Relaxed structures: LiNiSSe

Films of LiNiSSe with (11-20) faces were cut to different thicknesses. Each has the bulk's composition, and bare surfaces. Indices refer to the conventional cell of the ordered crystal (P3m1). The in-plane lattice was held at the bulk's, and all atoms relaxed.

The (11-20) surface of LiNiSSe (P3m1), 3.5 Å film, relaxed in PBEsol (Quantum ESPRESSO):
8
Lattice="5.8738 0 0 0 5.9955 0 0 0 14.7307" pbc="T T F"
Se 4.673 4.497 6.145
S 1.189 1.499 6.348
Ni 0.048 0 7.365
Li 2.9 0 7.365
Ni 0.048 2.998 7.365
Li 2.9 2.998 7.365
S 1.189 4.497 8.382
Se 4.673 1.499 8.585

The (11-20) surface of LiNiSSe (P3m1), 5.2 Å film, relaxed in PBEsol (Quantum ESPRESSO):
12
Lattice="5.8738 0 0 0 5.9955 0 0 0 16.4615" pbc="T T F"
Se 4.774 4.873 6.425
S 1.164 1.125 6.543
Li 2.835 3.017 6.594
Ni 0.102 2.975 6.829
Ni 0.059 0.008 8.231
Se 4.503 1.883 8.231
S 1.299 4.118 8.231
Li 2.821 5.982 8.231
Ni 0.102 2.975 9.632
S 1.164 1.125 9.918
Li 2.835 3.017 9.867
Se 4.774 4.873 10.037

The (11-20) surface of LiNiSSe (P3m1), 6.9 Å film, relaxed in PBEsol (Quantum ESPRESSO):
16
Lattice="5.8738 0 0 0 5.9955 0 0 0 18.1922" pbc="T T F"
Se 4.793 4.858 6.377
S 1.15 1.152 6.512
Li 2.845 3.005 6.754
Ni 0.104 2.984 6.873
Li 2.843 5.946 7.768
Ni 0.065 0.012 8.192
Se 4.557 1.917 8.337
S 1.264 4.106 8.313
S 1.264 1.109 9.879
Se 4.557 4.914 9.855
Ni 0.065 3.01 10
Li 2.843 2.949 10.424
Ni 0.104 5.982 11.319
Li 2.845 0.007 11.438
S 1.15 4.15 11.68
Se 4.793 1.861 11.815
